Relaxed structures: HgSCl

In HgSCl, every Hg atom was replaced by Zn or Cd. Each began in the structure of HgSCl, and the atoms and the lattice relaxed within its symmetry.

HgSCl (P21/m), unstable to distortion according to a learned potential, relaxed in PBE+D3(BJ) (VASP) (doubtful):
{"group": "P2_1/m", "cell": {"a": 4.776, "b": 4.777, "c": 6.616, "beta": 91.88}, "sites": [["Cl", "2e", 0.2631, 0.75, 0.0015], ["Hg", "2e", 0.1069, 0.25, 0.2496], ["S", "2e", 0.4409, 0.25, 0.5207]]}

HgSCl (P21/m), unstable to distortion according to a learned potential, relaxed in r2SCAN+D4 (VASP):
{"group": "P2_1/m", "cell": {"a": 4.718, "b": 4.8, "c": 6.619, "beta": 91.35}, "sites": [["Cl", "2e", 0.2598, 0.75, 0.0014], ["Hg", "2e", 0.1106, 0.25, 0.2483], ["S", "2e", 0.4408, 0.25, 0.5193]]}

ZnSCl (P21/m), unstable to distortion according to a learned potential, relaxed in PBE+D3(BJ) (VASP):
{"group": "P2_1/m", "cell": {"a": 3.771, "b": 4.621, "c": 6.559, "beta": 98.94}, "sites": [["Cl", "2e", 0.1828, 0.75, 0.8917], ["S", "2e", 0.4979, 0.75, 0.4578], ["Zn", "2e", 0.0523, 0.25, 0.7644]]}

ZnSCl (P21/m), unstable to distortion according to a learned potential, relaxed in r2SCAN+D4 (VASP):
{"group": "P2_1/m", "cell": {"a": 3.766, "b": 4.632, "c": 6.537, "beta": 98.86}, "sites": [["Cl", "2e", 0.1785, 0.75, 0.8915], ["S", "2e", 0.498, 0.75, 0.4565], ["Zn", "2e", 0.0516, 0.25, 0.7655]]}

CdSCl (P21/m), unstable to distortion according to a learned potential, relaxed in r2SCAN+D4 (VASP):
{"group": "P2_1/m", "cell": {"a": 4.052, "b": 4.748, "c": 7.072, "beta": 101.4}, "sites": [["Cd", "2e", 0.4236, 0.25, 0.2378], ["Cl", "2e", 0.2866, 0.75, 0.0936], ["S", "2e", 0.0044, 0.75, 0.535]]}

ZnSCl (P21/m), held on the lattice of HgSCl, relaxed in PBE+D3(BJ) (VASP):
{"group": "P2_1/m", "cell": {"a": 4.775, "b": 4.778, "c": 6.616, "beta": 91.88}, "sites": [["Cl", "2e", 0.2244, 0.75, 0.0145], ["S", "2e", 0.4295, 0.25, 0.4973], ["Zn", "2e", 0.1755, 0.25, 0.2033]]}

ZnSCl (P21/m), held on the lattice of HgSCl, relaxed in r2SCAN+D4 (VASP):
{"group": "P2_1/m", "cell": {"a": 4.718, "b": 4.8, "c": 6.619, "beta": 91.35}, "sites": [["Cl", "2e", 0.2216, 0.75, 0.0176], ["S", "2e", 0.43, 0.25, 0.4943], ["Zn", "2e", 0.1797, 0.25, 0.2006]]}
